Relaxed structures: ZrO2

Biaxial strain was applied to ZrO2 in the (100) plane. Positive strain is tensile. The atoms and the rest of the lattice relaxed, so that the only stress is the imposed one.

ZrO2 (Pca21), relaxed in PBE (VASP):
{"group": "Pca2_1", "cell": {"a": 5.324, "b": 5.102, "c": 5.13}, "sites": [["O", "4a", 0.1357, 0.0652, 0.8852], ["O", "4a", 0.2263, 0.5347, 0.488], ["Zr", "4a", 0.0305, 0.2658, 0.2398]]}

ZrO2 (Pca21), relaxed in PBEsol (SIESTA):
{"group": "Pca2_1", "cell": {"a": 5.262, "b": 5.065, "c": 5.083}, "sites": [["O", "4a", 0.1336, 0.0702, 0.8817], ["O", "4a", 0.2318, 0.5381, 0.489], ["Zr", "4a", 0.0303, 0.2666, 0.2423]]}

ZrO2 (Pca21), +1% biaxial strain in the (100) plane, relaxed in PBE (VASP):
{"group": "Pca2_1", "cell": {"a": 5.289, "b": 5.153, "c": 5.181}, "sites": [["O", "4a", 0.1375, 0.0628, 0.8883], ["O", "4a", 0.225, 0.5327, 0.486], ["Zr", "4a", 0.0296, 0.2649, 0.2386]]}

ZrO2 (Pca21), +1% biaxial strain in the (100) plane, relaxed in PBEsol (SIESTA):
{"group": "Pca2_1", "cell": {"a": 5.225, "b": 5.116, "c": 5.134}, "sites": [["O", "4a", 0.1369, 0.0663, 0.8867], ["O", "4a", 0.23, 0.5354, 0.4859], ["Zr", "4a", 0.0288, 0.2654, 0.2404]]}

ZrO2 (Pca21), +2% biaxial strain in the (100) plane, relaxed in PBE (VASP):
{"group": "Pca2_1", "cell": {"a": 5.254, "b": 5.204, "c": 5.233}, "sites": [["O", "4a", 0.1388, 0.0614, 0.8905], ["O", "4a", 0.2241, 0.5313, 0.4845], ["Zr", "4a", 0.029, 0.2641, 0.238]]}

ZrO2 (Pca21), +2% biaxial strain in the (100) plane, relaxed in PBEsol (SIESTA):
{"group": "Pca2_1", "cell": {"a": 5.189, "b": 5.167, "c": 5.185}, "sites": [["O", "4a", 0.1398, 0.0633, 0.8909], ["O", "4a", 0.2284, 0.5332, 0.4832], ["Zr", "4a", 0.0276, 0.2644, 0.2389]]}

ZrO2 (Pca21), +3% biaxial strain in the (100) plane, relaxed in PBE (VASP):
{"group": "Pca2_1", "cell": {"a": 5.219, "b": 5.255, "c": 5.284}, "sites": [["O", "4a", 0.14, 0.0606, 0.8918], ["O", "4a", 0.2237, 0.5303, 0.4833], ["Zr", "4a", 0.0285, 0.2635, 0.2378]]}

ZrO2 (Pca21), +3% biaxial strain in the (100) plane, relaxed in r2SCAN (our DFT code):
{"group": "Pca2_1", "cell": {"a": 5.182, "b": 5.224, "c": 5.251}, "sites": [["O", "4a", 0.1396, 0.0619, 0.8909], ["O", "4a", 0.2265, 0.5313, 0.4842], ["Zr", "4a", 0.0285, 0.264, 0.2379]]}

ZrO2 (Pca21), +3% biaxial strain in the (100) plane, relaxed in PBEsol (SIESTA):
{"group": "Pca2_1", "cell": {"a": 5.155, "b": 5.217, "c": 5.236}, "sites": [["O", "4a", 0.1413, 0.0619, 0.8931], ["O", "4a", 0.2277, 0.5319, 0.4816], ["Zr", "4a", 0.0268, 0.2637, 0.2382]]}

ZrO2 (Pca21), +3% biaxial strain in the (100) plane, other dimensions held, relaxed in PBE (VASP):
{"group": "Pca2_1", "cell": {"a": 5.324, "b": 5.255, "c": 5.284}, "sites": [["O", "4a", 0.1414, 0.0548, 0.8948], ["O", "4a", 0.2128, 0.5242, 0.4844], ["Zr", "4a", 0.0293, 0.262, 0.2338]]}

ZrO2 (Pca21), +3% biaxial strain in the (100) plane, other dimensions held, relaxed in PBEsol (SIESTA):
{"group": "Pca2_1", "cell": {"a": 5.262, "b": 5.217, "c": 5.236}, "sites": [["O", "4a", 0.1427, 0.0581, 0.8949], ["O", "4a", 0.2212, 0.5286, 0.4819], ["Zr", "4a", 0.0273, 0.2629, 0.2362]]}
